Relaxed structures: TaIr3

In TaIr3, every Ir atom was replaced by Co, Ru or Rh. Each began in the structure of TaIr3, and the atoms and the lattice relaxed within its symmetry.

TaRu3 (Pm-3m), relaxed in PBEsol (VASP):
{"group": "Pm-3m", "cell": {"a": 3.855}, "sites": [["Ru", "3c", 0, 0.5, 0.5], ["Ta", "1a", 0, 0, 0]]}

TaRu3 (Pm-3m), relaxed in LDA (GPAW):
{"group": "Pm-3m", "cell": {"a": 3.826}, "sites": [["Ru", "3c", 0, 0.5, 0.5], ["Ta", "1a", 0, 0, 0]]}

TaRu3 (Pm-3m), relaxed in r2SCAN (GPAW):
{"group": "Pm-3m", "cell": {"a": 3.88}, "sites": [["Ru", "3c", 0, 0.5, 0.5], ["Ta", "1a", 0, 0, 0]]}

TaRh3 (Pm-3m), relaxed in r2SCAN (GPAW):
{"group": "Pm-3m", "cell": {"a": 3.881}, "sites": [["Rh", "3c", 0, 0.5, 0.5], ["Ta", "1a", 0, 0, 0]]}

TaCo3 (Pm-3m), held on the lattice of TaIr3, spin-polarized, relaxed in PBEsol (VASP):
{"group": "Pm-3m", "cell": {"a": 3.885}, "sites": [["Co", "3c", 0, 0.5, 0.5], ["Ta", "1a", 0, 0, 0]]}

TaCo3 (Pm-3m), held on the lattice of TaIr3, spin-polarized, relaxed in LDA (GPAW):
{"group": "Pm-3m", "cell": {"a": 3.857}, "sites": [["Co", "3c", 0, 0.5, 0.5], ["Ta", "1a", 0, 0, 0]]}

TaCo3 (Pm-3m), held on the lattice of TaIr3, spin-polarized, relaxed in r2SCAN (GPAW) (doubtful):
{"group": "Pm-3m", "cell": {"a": 3.903}, "sites": [["Co", "3c", 0, 0.5, 0.5], ["Ta", "1a", 0, 0, 0]]}
